Relaxed structures: VTaSi2

Hydrostatic pressure was applied to VTaSi2. The atoms and the lattice relaxed at each pressure.

VTaSi2 (Pmmm), at 5 GPa, relaxed in LDA (VASP):
{"group": "Pmmm", "cell": {"a": 3.326, "b": 3.75, "c": 4.331}, "sites": [["Si", "1f", 0.5, 0.5, 0], ["Si", "1g", 0, 0.5, 0.5], ["Ta", "1d", 0.5, 0, 0.5], ["V", "1a", 0, 0, 0]]}

VTaSi2 (Pmmm), at 10 GPa, relaxed in LDA (VASP):
{"group": "Pmmm", "cell": {"a": 3.302, "b": 3.736, "c": 4.281}, "sites": [["Si", "1f", 0.5, 0.5, 0], ["Si", "1g", 0, 0.5, 0.5], ["Ta", "1d", 0.5, 0, 0.5], ["V", "1a", 0, 0, 0]]}

VTaSi2 (Pmmm), at 20 GPa, relaxed in LDA (VASP):
{"group": "Pmmm", "cell": {"a": 3.261, "b": 3.708, "c": 4.194}, "sites": [["Si", "1f", 0.5, 0.5, 0], ["Si", "1g", 0, 0.5, 0.5], ["Ta", "1d", 0.5, 0, 0.5], ["V", "1a", 0, 0, 0]]}
